Relaxed structures: MnCoB2

In MnCoB2 at 6 GPa, every B atom was replaced by C or P. Each began in the structure of MnCoB2, and the atoms and the lattice relaxed at 6 GPa within its symmetry.

MnCoB2 (Pmc21), at 6 GPa, spin-polarized, relaxed in r2SCAN:
{"group": "Pmc2_1", "cell": {"a": 2.962, "b": 3.948, "c": 5.366}, "sites": [["B", "2a", 0, 0.3784, 0.6464], ["B", "2b", 0.5, 0.1408, 0.7132], ["Co", "2b", 0.5, 0.3659, 0.3586], ["Mn", "2a", 0, 0.1252, 0.0007]]}

MnCoB2 (Pmc21), at 6 GPa, spin-polarized, relaxed in HISS (doubtful):
{"group": "Pmc2_1", "cell": {"a": 2.916, "b": 4.113, "c": 5.694}, "sites": [["B", "2a", 0, 0.3641, 0.6445], ["B", "2b", 0.5, 0.1615, 0.7135], ["Co", "2b", 0.5, 0.3654, 0.3585], ["Mn", "2a", 0, 0.1278, 0.0023]]}

MnCoC2 (Amm2), at 6 GPa, relaxed in r2SCAN:
{"group": "Amm2", "cell": {"a": 3.778, "b": 3.359, "c": 5.542}, "sites": [["C", "2a", 0, 0, 0.2947], ["C", "2b", 0.5, 0, 0.568], ["Co", "2b", 0.5, 0, 0.2152], ["Mn", "2a", 0, 0, 0.6411]]}

MnCoC2 (Amm2), at 6 GPa, relaxed in PBEsol:
{"group": "Amm2", "cell": {"a": 3.739, "b": 3.341, "c": 5.563}, "sites": [["C", "2a", 0, 0, 0.2982], ["C", "2b", 0.5, 0, 0.5649], ["Co", "2b", 0.5, 0, 0.2141], ["Mn", "2a", 0, 0, 0.6417]]}

MnCoC2 (Amm2), at 6 GPa, relaxed in HSE06:
{"group": "Amm2", "cell": {"a": 3.713, "b": 3.465, "c": 5.248}, "sites": [["C", "2a", 0, 0, 0.2949], ["C", "2b", 0.5, 0, 0.5665], ["Co", "2b", 0.5, 0, 0.2], ["Mn", "2a", 0, 0, 0.6575]]}

MnCoC2 (Amm2), at 6 GPa, relaxed in HISS:
{"group": "Amm2", "cell": {"a": 3.687, "b": 3.495, "c": 5.143}, "sites": [["C", "2a", 0, 0, 0.2927], ["C", "2b", 0.5, 0, 0.5682], ["Co", "2b", 0.5, 0, 0.1958], ["Mn", "2a", 0, 0, 0.6622]]}

MnCoP2 (P4/mmm), at 6 GPa, relaxed in r2SCAN:
{"group": "P4/mmm", "cell": {"a": 3.793, "c": 2.869}, "sites": [["Co", "1d", 0.5, 0.5, 0.5], ["Mn", "1b", 0, 0, 0.5], ["P", "2f", 0, 0.5, 0]]}

MnCoP2 (P4/mmm), at 6 GPa, relaxed in PBEsol:
{"group": "P4/mmm", "cell": {"a": 3.8, "c": 2.836}, "sites": [["Co", "1c", 0.5, 0.5, 0], ["Mn", "1a", 0, 0, 0], ["P", "2e", 0, 0.5, 0.5]]}

MnCoP2 (P4/mmm), at 6 GPa, relaxed in HSE06:
{"group": "P4/mmm", "cell": {"a": 3.731, "c": 2.89}, "sites": [["Co", "1d", 0.5, 0.5, 0.5], ["Mn", "1b", 0, 0, 0.5], ["P", "2f", 0, 0.5, 0]]}

MnCoP2 (P4/mmm), at 6 GPa, relaxed in HISS:
{"group": "P4/mmm", "cell": {"a": 3.695, "c": 2.878}, "sites": [["Co", "1d", 0.5, 0.5, 0.5], ["Mn", "1b", 0, 0, 0.5], ["P", "2f", 0, 0.5, 0]]}
